Relaxed structures: YbIr2

One point defect at a time was put into YbIr2: Yb vacancy; Ir vacancy. The perfect cell has 24 atoms. Its lattice was held, and the atoms relaxed.

YbIr2 (Fd-3m), relaxed in r2SCAN (VASP):
{"group": "Fd-3m", "origin": 2, "cell": {"a": 7.472}, "sites": [["Ir", "16c", 0, 0, 0], ["Yb", "8b", 0.125, 0.125, 0.625]]}

YbIr2 (Fd-3m), relaxed in PBEsol (VASP):
{"group": "Fd-3m", "origin": 2, "cell": {"a": 7.424}, "sites": [["Ir", "16c", 0, 0, 0], ["Yb", "8b", 0.125, 0.125, 0.625]]}

A neutral Yb vacancy in YbIr2 (Fd-3m), 24-atom cell, relaxed in r2SCAN (VASP):
{"group": "P-43m", "cell": {"a": 7.472}, "sites": [["Ir", "4e", 0.3754, 0.3754, 0.3754], ["Ir", "12i", 0.1295, 0.1295, 0.3833], ["Yb", "3c", 0, 0.5, 0.5], ["Yb", "4e", 0.2306, 0.2306, 0.7694]]}

A neutral Yb vacancy in YbIr2 (Fd-3m), 24-atom cell, relaxed in PBEsol (VASP):
{"group": "P-43m", "cell": {"a": 7.424}, "sites": [["Ir", "4e", 0.3755, 0.3755, 0.3755], ["Ir", "12i", 0.128, 0.128, 0.3803], ["Yb", "3c", 0, 0.5, 0.5], ["Yb", "4e", 0.2353, 0.2353, 0.7647]]}

A neutral Ir vacancy in YbIr2 (Fd-3m), 24-atom cell, relaxed in r2SCAN (VASP):
{"group": "R-3m", "cell": {"a": 10.567, "c": 12.942}, "sites": [["Ir", "9d", 0, 0.5, 0.5], ["Ir", "18f", 0, 0.2482, 0], ["Ir", "18h", 0.0812, 0.1624, 0.6711], ["Yb", "6c", 0, 0, 0.1235], ["Yb", "18h", 0.002, 0.501, 0.1241]]}

A neutral Ir vacancy in YbIr2 (Fd-3m), 24-atom cell, relaxed in PBEsol (VASP):
{"group": "R-3m", "cell": {"a": 10.499, "c": 12.858}, "sites": [["Ir", "9d", 0, 0.5, 0.5], ["Ir", "18f", 0, 0.2486, 0], ["Ir", "18h", 0.0813, 0.1626, 0.6709], ["Yb", "6c", 0, 0, 0.1234], ["Yb", "18h", 0.0019, 0.501, 0.1242]]}
